Computed properties of Mg2Cd4ZnTe7 (R3m)

Mg2Cd4ZnTe7 was derived from Mg2Cd4ZnSe7 (R3m; itself made from CdSe by substitution) by replacing Se by Te.

Method
We optimised the atoms and lattice with plane-wave r2SCAN in our DFT code, keeping the symmetry. We then ran the hybrid HSE06 (our DFT code) on the result.

Computing times, on virtual CPUs of a shared AMD EPYC server
Method | k-points | One run
r2SCAN (our DFT code) | 6×6×6 | 2.2 min on 2 CPUs
HSE06 (our DFT code) | 3×3×3 | 58 s on 4 CPUs
HSE12s (our DFT code) | 3×3×3 | 60 s on 4 CPUs
One run is the wall time to compute the 14-atom cell from scratch, at fixed geometry with those k-points, plus any analysis of its bands, orbitals and charges, which differs between methods.

Spin-orbit coupling is left out of the properties listed below, though the crystal holds Te. For the thermal conductivity, force constants were fitted to randomly displaced supercells, with k-meshes of their own, for the phonons' Boltzmann equation with three-phonon, four-phonon and isotope scattering. The crystal is perfect, ordered and at its 0 K volume, and conduction and scattering by electrons are left out. With r2SCAN or PBEsol, half of about 90 measured crystals came within a fifth and nine in ten within a factor of 2, not counting the softest and most anharmonic, for which no value is given. Where no program gave Born charges under r2SCAN, PBEsol's were used, which in eleven tests changed a value by up to 4%. A random alloy can conduct several times less than an ordered one, and tens of times less if its masses differ widely. A learned potential lacks long-range dipole forces, and is typically 10 to 25% from DFT.

Properties
Method | Band gap (eV) | Formation energy (eV/atom) | Volume per atom (Å³) | Mean lattice thermal conductivity at 300 K (W/(m K))
r2SCAN | 1.42 | −0.697 | 33.86 | 4.31
HSE06 | 1.82 | n/a | n/a | n/a

In r2SCAN the gap is direct; the valence edge is mainly Te p; the conduction edge is mainly Zn s, Te s and Cd s. PBEsol in our DFT code disagrees on the formation energy, giving −0.501 eV/atom. Local-orbital vdW-DF-C09 in the program SIESTA disagrees on the band gap, giving 0.96 eV.

Stability
At 0 K, r2SCAN finds no imaginary vibration at the zone centre, though PBEsol in our DFT code finds a vibration that is very soft or unstable.

Structure
data_Mg2Cd4ZnTe7
_symmetry_space_group_name_H-M 'R3m'
_symmetry_Int_Tables_number 160
_cell_length_a 4.572
_cell_length_b 4.572
_cell_length_c 78.538
_cell_angle_alpha 90
_cell_angle_beta 90
_cell_angle_gamma 120
loop_
_atom_site_label
_atom_site_fract_x
_atom_site_fract_y
_atom_site_fract_z
Mg1 0 0 0.9999
Mg2 0 0 0.5704
Zn1 0 0 0.1429
Te1 0 0 0.3216
Te2 0 0 0.606
Te3 0 0 0.8921
Te4 0 0 0.1767
Te5 0 0 0.4666
Te6 0 0 0.751
Te7 0 0 0.0355
Cd1 0 0 0.2856
Cd2 0 0 0.856
Cd3 0 0 0.4304
Cd4 0 0 0.715